Computed properties of Zr2TaNbN4 (P-6m2)

The starting structure is that of NbN (P6_3/mmc), with 1/2 of the Nb replaced by Zr and 1/4 of the Nb replaced by Ta in one ordered arrangement.

Method
VASP relaxed the cell in PBE, with PBE PAW potentials (N, Zr_sv, Nb_sv, Ta_pv), a 520 eV cutoff, Gaussian smearing of 0.1 eV. A copy was also relaxed with the machine-learned potential PET-OMat-S.

Computing times, on virtual CPUs of a shared server
Method | k-points | One run
PBE (VASP) | 14×14×3 | 2.2 min on 1 CPU
r2SCAN (VASP) | 14×14×3 | 4.1 min on 2 CPUs
PET-OMat-S | n/a | under 1 s on 1 CPU
One run is the wall time to compute the 8-atom cell from scratch, at fixed geometry with those k-points, plus any analysis of its bands, orbitals and charges, which differs between methods.

The density of states is a broadened average over interpolated bands, and can be 20% or more from the value at the Fermi level itself. The k-mesh alone can make changes of about 3% in the density of states, so its trend here is hardly resolved.

Structure
data_Zr2TaNbN4
_symmetry_space_group_name_H-M 'P-6m2'
_symmetry_Int_Tables_number 187
_cell_length_a 3.068
_cell_length_b 3.068
_cell_length_c 11.157
_cell_angle_alpha 90
_cell_angle_beta 90
_cell_angle_gamma 120
loop_
_atom_site_label
_atom_site_fract_x
_atom_site_fract_y
_atom_site_fract_z
N1 0 0 0.1189
N2 0 0 0.3804
Zr1 0.3333 0.6667 0.2504
Nb1 0.6667 0.3333 0.5
Ta1 0.6667 0.3333 0

Properties
Property | PBE | PET-OMat-S
Formation energy (eV/atom) | −1.396 | −1.428
Volume per atom (Å³) | 11.37 | 11.39
Bulk modulus (GPa) | 282 | 281
Density of states at E_F (states/eV per atom) | 0.39 | n/a
Shear modulus (GPa) | 158 | 147
Highest phonon at Γ (cm⁻¹) | 637 | 643

It has no band gap in PBE.

Stability
At 0 K, PBE finds no imaginary vibration at the zone centre.